Relaxed structures: AlAg3

One point defect at a time was put into AlAg3: Ag vacancy; Al-on-Ag antisite; Al vacancy. The perfect cell has 32 atoms. Its lattice was held, and the atoms relaxed.

A neutral Ag vacancy in AlAg3 (Pm-3m), 32-atom cell, relaxed in PBE (VASP):
{"group": "P4/mmm", "cell": {"a": 8.185, "c": 8.185}, "sites": [["Ag", "1b", 0, 0, 0.5], ["Ag", "1c", 0.5, 0.5, 0], ["Ag", "1d", 0.5, 0.5, 0.5], ["Ag", "2e", 0, 0.5, 0.5], ["Ag", "2f", 0, 0.5, 0], ["Ag", "8s", 0, 0.2456, 0.2411], ["Ag", "8t", 0.2489, 0.5, 0.2518], ["Al", "4j", 0.2491, 0.2491, 0], ["Al", "4k", 0.2459, 0.2459, 0.5]]}

A neutral Al-on-Ag antisite in AlAg3 (Pm-3m), 32-atom cell, relaxed in PBE (VASP):
{"group": "P4/mmm", "cell": {"a": 8.185, "c": 8.185}, "sites": [["Ag", "1b", 0, 0, 0.5], ["Ag", "1c", 0.5, 0.5, 0], ["Ag", "1d", 0.5, 0.5, 0.5], ["Ag", "2e", 0, 0.5, 0.5], ["Ag", "2f", 0, 0.5, 0], ["Ag", "8s", 0, 0.2469, 0.2437], ["Ag", "8t", 0.2491, 0.5, 0.2514], ["Al", "1a", 0, 0, 0], ["Al", "4j", 0.2536, 0.2536, 0], ["Al", "4k", 0.2482, 0.2482, 0.5]]}

A neutral Al vacancy in AlAg3 (Pm-3m), 32-atom cell, relaxed in PBE (VASP):
{"group": "Pm-3m", "cell": {"a": 8.185}, "sites": [["Ag", "12i", 0, 0.2493, 0.2493], ["Ag", "12j", 0.2498, 0.2498, 0.5], ["Al", "1b", 0.5, 0.5, 0.5], ["Al", "3c", 0, 0.5, 0.5], ["Al", "3d", 0, 0, 0.5]]}
